Relaxed structures: Sn5Ge4Si3

In Sn5Ge4Si3, one Sn atom in 15 (next to 1 Ge and 3 Sn) was replaced by Tl or Bi. All runs used one cell of 36 atoms, in which the atoms and the lattice relaxed.

Sn5Ge4Si3 (Cm), relaxed in PBEsol (our DFT code):
{"group": "Cm", "cell": {"a": 15.731, "b": 4.183, "c": 10.105, "beta": 105.87}, "sites": [["Ge", "2a", 0.0271, 0, 0.6486], ["Ge", "2a", 0.2612, 0.5, 0.5696], ["Ge", "2a", 0.3091, 0, 0.0269], ["Ge", "2a", 0.406, 0.5, 0.7655], ["Si", "2a", 0.0706, 0.5, 0.076], ["Si", "2a", 0.2434, 0, 0.431], ["Si", "2a", 0.4266, 0, 0.909], ["Sn", "2a", 0.0934, 0, 0.2367], ["Sn", "2a", 0.1302, 0.5, 0.6902], ["Sn", "2a", 0.2051, 0.5, 0.9689], ["Sn", "2a", 0.3584, 0, 0.2938], ["Sn", "2a", 0.4689, 0.5, 0.3839]]}

Sn5Ge4Si3 (Cm), relaxed in LDA (CP2K):
{"group": "Cm", "cell": {"a": 15.482, "b": 4.142, "c": 9.946, "beta": 105.96}, "sites": [["Ge", "2a", 0.0278, 0, 0.6458], ["Ge", "2a", 0.2606, 0.5, 0.5708], ["Ge", "2a", 0.308, 0, 0.0276], ["Ge", "2a", 0.4069, 0.5, 0.7642], ["Si", "2a", 0.0714, 0.5, 0.0775], ["Si", "2a", 0.2439, 0, 0.4313], ["Si", "2a", 0.426, 0, 0.9085], ["Sn", "2a", 0.093, 0, 0.2375], ["Sn", "2a", 0.1299, 0.5, 0.6919], ["Sn", "2a", 0.2054, 0.5, 0.9687], ["Sn", "2a", 0.3598, 0, 0.2951], ["Sn", "2a", 0.4674, 0.5, 0.3811]]}

Tl substituting for Sn (next to 1 Ge and 3 Sn) in Sn5Ge4Si3 (Cm), 1 in 15, relaxed in r2SCAN (our DFT code):
36
Lattice="-7.9101 -6.2537 0.0194 7.9101 -6.2537 -0.0194 -2.8129 0 9.7824" pbc="T T T"
Ge 4.813 -8.314 0.267
Ge -3.092 -6.254 0.288
Ge 4.813 -4.193 0.267
Si 0.923 -10.419 0.72
Si 0.893 -6.254 0.743
Si 0.923 -2.088 0.72
Sn 0.794 -8.35 2.312
Sn -7.066 -6.254 2.294
Sn 0.794 -4.157 2.312
Sn -3.098 -10.556 2.883
Sn -3.02 -6.254 2.896
Sn -3.098 -1.952 2.883
Sn -1.595 -8.43 3.722
Sn -1.595 -4.077 3.722
Tl 6.518 -6.254 3.84
Si 2.628 -8.337 4.204
Si -5.236 -6.254 4.192
Si 2.628 -4.17 4.204
Ge -5.395 -8.327 5.575
Ge 2.5 -6.254 5.575
Ge -5.395 -4.18 5.575
Ge -1.409 -8.361 6.302
Ge -1.409 -4.146 6.302
Ge -9.313 -6.254 6.457
Sn 0.081 -6.254 6.715
Sn 0.128 -10.422 6.777
Sn 0.128 -2.085 6.777
Ge -3.636 -8.343 7.47
Ge 4.264 -6.254 7.484
Ge -3.636 -4.164 7.47
Si -3.738 -10.425 8.901
Si -3.735 -6.254 8.888
Si -3.738 -2.082 8.901
Sn 0.491 -6.254 9.433
Sn -7.373 -8.355 9.507
Sn -7.373 -4.152 9.507

Tl substituting for Sn (next to 1 Ge and 3 Sn) in Sn5Ge4Si3 (Cm), 1 in 15, relaxed in PBEsol (our DFT code):
36
Lattice="-7.8872 -6.1927 0.0178 7.8872 -6.1927 -0.0178 -2.8028 0 9.7517" pbc="T T T"
Ge 4.796 -8.175 0.269
Ge -3.065 -6.193 0.297
Ge 4.796 -4.211 0.269
Si 0.906 -10.301 0.679
Si 0.861 -6.193 0.737
Si 0.906 -2.084 0.679
Sn -7.007 -6.193 2.227
Sn 0.77 -8.278 2.306
Sn 0.77 -4.107 2.306
Sn 4.792 -7.839 2.855
Sn -2.946 -6.193 2.898
Sn 4.792 -4.546 2.855
Sn -1.647 -8.497 3.666
Sn -1.647 -3.888 3.666
Tl -8.979 -6.193 4.144
Si -5.197 -6.193 4.129
Si 2.613 -8.236 4.169
Si 2.613 -4.149 4.169
Ge -5.343 -8.245 5.516
Ge 2.448 -6.193 5.539
Ge -5.343 -4.141 5.516
Ge -1.458 -8.314 6.246
Ge -1.458 -4.071 6.246
Sn 0.008 -6.193 6.59
Ge -9.238 -6.193 6.723
Sn 0.186 -10.259 6.771
Sn 0.186 -2.126 6.771
Ge -3.655 -8.268 7.449
Ge -3.655 -4.117 7.449
Ge 4.184 -6.193 7.464
Si -3.741 -10.329 8.865
Si -3.722 -6.193 8.852
Si -3.741 -2.056 8.865
Sn 0.426 -6.193 9.314
Sn -7.332 -8.29 9.519
Sn -7.332 -4.096 9.519

Tl substituting for Sn (next to 1 Ge and 3 Sn) in Sn5Ge4Si3 (Cm), 1 in 15, relaxed in LDA (CP2K):
36
Lattice="-7.7773 -6.1526 0.0188 7.7773 -6.1526 -0.0188 -2.7653 0 9.6073" pbc="T T T"
Ge 4.725 -8.17 0.267
Ge -3.047 -6.153 0.283
Ge 4.725 -4.135 0.267
Si 0.914 -10.249 0.707
Si 0.879 -6.153 0.737
Si 0.914 -2.056 0.707
Sn -6.948 -6.153 2.247
Sn 0.77 -8.218 2.273
Sn 0.77 -4.088 2.273
Sn -3.044 -10.391 2.838
Sn -2.954 -6.153 2.847
Sn -3.044 -1.915 2.838
Sn -1.575 -8.299 3.641
Sn -1.575 -4.006 3.641
Tl 6.426 -6.153 3.8
Si 2.577 -8.202 4.123
Si -5.146 -6.153 4.102
Si 2.577 -4.103 4.123
Ge -5.306 -8.19 5.471
Ge 2.451 -6.153 5.474
Ge -5.306 -4.115 5.471
Ge -1.381 -8.228 6.18
Ge -1.381 -4.077 6.18
Ge -9.142 -6.153 6.387
Sn 0.075 -6.153 6.594
Sn 0.132 -10.246 6.664
Sn 0.132 -2.059 6.664
Ge -3.576 -8.209 7.329
Ge 4.183 -6.153 7.35
Ge -3.576 -4.096 7.329
Si -3.675 -10.256 8.739
Si -3.67 -6.153 8.723
Si -3.675 -2.049 8.739
Sn -7.242 -8.225 9.335
Sn 0.477 -6.153 9.254
Sn -7.242 -4.08 9.335

Bi substituting for Sn (next to 1 Ge and 3 Sn) in Sn5Ge4Si3 (Cm), 1 in 15, relaxed in r2SCAN (our DFT code):
36
Lattice="-7.8875 -6.3385 -0.0033 7.8875 -6.3385 0.0033 -2.7769 0 9.7661" pbc="T T T"
Ge 4.789 -8.438 0.243
Ge 4.789 -4.239 0.243
Ge -3.096 -6.339 0.268
Si 0.899 -10.542 0.733
Si 0.895 -6.339 0.747
Si 0.899 -2.135 0.733
Sn 0.818 -8.445 2.314
Sn -6.976 -6.339 2.251
Sn 0.818 -4.232 2.314
Sn -3.087 -10.487 2.843
Sn -3.087 -2.19 2.843
Sn -3.042 -6.339 2.877
Sn -1.558 -8.441 3.745
Bi 6.324 -6.339 3.744
Sn -1.558 -4.236 3.745
Si 2.632 -8.446 4.224
Si -5.236 -6.339 4.231
Si 2.632 -4.231 4.224
Ge -5.349 -8.456 5.561
Ge 2.538 -6.339 5.567
Ge -5.349 -4.221 5.561
Ge -1.375 -8.445 6.326
Ge -1.375 -4.232 6.326
Ge -9.219 -6.339 6.436
Sn 0.14 -10.533 6.746
Sn 0.125 -6.339 6.738
Sn 0.14 -2.144 6.746
Ge -3.604 -8.448 7.482
Ge 4.28 -6.339 7.497
Ge -3.604 -4.229 7.482
Si -3.685 -10.563 8.872
Si -3.688 -6.339 8.878
Si -3.685 -2.115 8.872
Sn -7.332 -8.449 9.461
Sn 0.535 -6.339 9.455
Sn -7.332 -4.228 9.461

Bi substituting for Sn (next to 1 Ge and 3 Sn) in Sn5Ge4Si3 (Cm), 1 in 15, relaxed in PBEsol (our DFT code):
36
Lattice="-7.859 -6.316 -0.0042 7.859 -6.316 0.0042 -2.7657 0 9.7334" pbc="T T T"
Ge 4.776 -8.408 0.238
Ge 4.776 -4.224 0.238
Ge -3.081 -6.316 0.265
Si 0.892 -10.503 0.726
Si 0.887 -6.316 0.739
Si 0.892 -2.129 0.726
Sn -6.955 -6.316 2.241
Sn 0.815 -8.414 2.302
Sn 0.815 -4.218 2.302
Sn -3.073 -10.444 2.829
Sn -3.073 -2.188 2.829
Sn -3.031 -6.316 2.866
Sn -1.544 -8.408 3.748
Bi 6.301 -6.316 3.747
Sn -1.544 -4.224 3.748
Si 2.622 -8.416 4.205
Si -5.22 -6.316 4.212
Si 2.622 -4.216 4.205
Ge -5.322 -8.427 5.532
Ge 2.538 -6.316 5.54
Ge -5.322 -4.205 5.532
Ge -1.375 -8.412 6.326
Ge -1.375 -4.22 6.326
Ge -9.185 -6.316 6.436
Sn 0.148 -10.493 6.716
Sn 0.136 -6.316 6.711
Sn 0.148 -2.139 6.716
Ge -3.605 -8.418 7.462
Ge 4.253 -6.316 7.476
Ge -3.605 -4.214 7.462
Si -3.669 -10.525 8.837
Si -3.674 -6.316 8.845
Si -3.669 -2.108 8.837
Sn -7.308 -8.418 9.429
Sn 0.531 -6.316 9.425
Sn -7.308 -4.214 9.429

Bi substituting for Sn (next to 1 Ge and 3 Sn) in Sn5Ge4Si3 (Cm), 1 in 15, relaxed in LDA (CP2K):
36
Lattice="-7.75 -6.2297 -0.0118 7.75 -6.2297 0.0118 -2.7179 0 9.5935" pbc="T T T"
Ge 4.697 -8.293 0.244
Ge 4.697 -4.167 0.244
Ge -3.049 -6.23 0.264
Si 0.888 -10.36 0.729
Si 0.884 -6.23 0.742
Si 0.888 -2.099 0.729
Sn -6.86 -6.23 2.211
Sn 0.798 -8.3 2.281
Sn 0.798 -4.159 2.281
Sn -3.023 -10.301 2.789
Sn -2.976 -6.23 2.828
Sn -3.023 -2.158 2.789
Sn -1.533 -8.295 3.671
Bi 6.208 -6.23 3.687
Sn -1.533 -4.164 3.671
Si 2.587 -8.302 4.147
Si -5.142 -6.23 4.146
Si 2.587 -4.157 4.147
Ge -5.249 -8.311 5.462
Ge 2.501 -6.23 5.475
Ge -5.249 -4.149 5.462
Ge -1.336 -8.299 6.207
Ge -1.336 -4.16 6.207
Ge -9.039 -6.23 6.324
Sn 0.149 -10.349 6.637
Sn 0.133 -6.23 6.628
Sn 0.149 -2.11 6.637
Ge -3.532 -8.303 7.344
Ge -3.532 -4.157 7.344
Ge 4.211 -6.23 7.369
Si -3.609 -10.38 8.711
Si -3.612 -6.23 8.718
Si -3.609 -2.079 8.711
Sn -7.195 -8.304 9.284
Sn 0.535 -6.23 9.284
Sn -7.195 -4.156 9.284
